Relaxed structures: RuCoNiSi6

In RuCoNiSi6, every Ru atom was replaced by W, Os or Ir. Each began in the structure of RuCoNiSi6, and the atoms and the lattice relaxed within its symmetry.

IrCoNiSi6 (P3m1), relaxed in PBEsol (VASP):
{"group": "P3m1", "cell": {"a": 3.855, "c": 9.489}, "sites": [["Co", "1b", "1/3", "2/3", 0.6744], ["Ir", "1c", "2/3", "1/3", 0.3319], ["Ni", "1a", 0, 0, 0.9931], ["Si", "1a", 0, 0, 0.2383], ["Si", "1a", 0, 0, 0.7447], ["Si", "1b", "1/3", "2/3", 0.4361], ["Si", "1b", "1/3", "2/3", 0.9124], ["Si", "1c", "2/3", "1/3", 0.073], ["Si", "1c", "2/3", "1/3", 0.5962]]}
